Relaxed structures: InN

The outermost plane of In on both faces of a (11-20) film of InN was replaced by Al, Sc or Ga. The film has 16 atoms in its cell. They relaxed, at the in-plane lattice that an earlier step gave it.

A (11-20) film of InN, about 7 Å thick, relaxed in PBE (VASP):
16
Lattice="5.7769 0 0 0 6.1885 0 0 0 18.3741" pbc="T T F"
N 3.615 1.076 6.446
N 0.727 5.113 6.446
In 5.67 0.838 6.712
In 2.782 5.35 6.712
In 2.92 2.087 8.22
In 0.031 4.102 8.22
N 0.735 2.05 8.293
N 3.623 4.139 8.293
N 3.623 1.045 10.081
N 0.735 5.144 10.081
In 0.031 1.007 10.154
In 2.92 5.181 10.154
In 2.782 2.256 11.662
In 5.67 3.932 11.662
N 0.727 2.018 11.928
N 3.615 4.17 11.928

A (11-20) film of InN, about 7 Å thick, with Al for the outermost In, relaxed in PBE (VASP):
16
Lattice="5.7769 0 0 0 6.1885 0 0 0 18.4484" pbc="T T F"
N 3.844 0.706 6.908
N 0.955 5.483 6.908
Al 5.649 0.741 7.114
Al 2.76 5.447 7.114
N 0.61 2.041 8.22
In 2.837 2.074 8.22
N 3.499 4.148 8.22
In 5.726 4.114 8.22
In 5.726 1.02 10.228
N 3.499 1.054 10.229
N 0.61 5.135 10.229
In 2.837 5.169 10.228
Al 2.76 2.353 11.335
Al 5.649 3.835 11.335
N 0.955 2.389 11.54
N 3.844 3.8 11.54

A (11-20) film of InN, about 7 Å thick, with Sc for the outermost In, relaxed in PBE (VASP):
16
Lattice="5.7769 0 0 0 6.1885 0 0 0 18.4484" pbc="T T F"
N 3.697 0.866 6.675
Sc 5.72 0.953 6.683
Sc 2.832 5.235 6.683
N 0.809 5.323 6.675
In 2.87 2.027 8.298
N 0.653 2.073 8.279
N 3.541 4.116 8.279
In 5.758 4.162 8.298
N 3.541 1.021 10.169
In 5.758 1.068 10.15
In 2.87 5.121 10.15
N 0.653 5.167 10.169
Sc 2.832 2.141 11.766
N 0.809 2.229 11.774
N 3.697 3.96 11.774
Sc 5.72 4.048 11.766

A (11-20) film of InN, about 7 Å thick, with Ga for the outermost In, relaxed in PBE (VASP):
16
Lattice="5.7769 0 0 0 6.1885 0 0 0 18.4484" pbc="T T F"
N 3.795 0.809 6.793
N 0.907 5.379 6.793
Ga 5.647 0.736 7.043
Ga 2.758 5.452 7.043
In 2.854 2.096 8.229
In 5.743 4.093 8.229
N 0.644 2.023 8.257
N 3.533 4.165 8.257
In 5.743 0.999 10.219
N 3.533 1.071 10.191
N 0.644 5.118 10.191
In 2.854 5.19 10.219
Ga 2.758 2.358 11.405
Ga 5.647 3.831 11.405
N 0.907 2.285 11.655
N 3.795 3.904 11.655
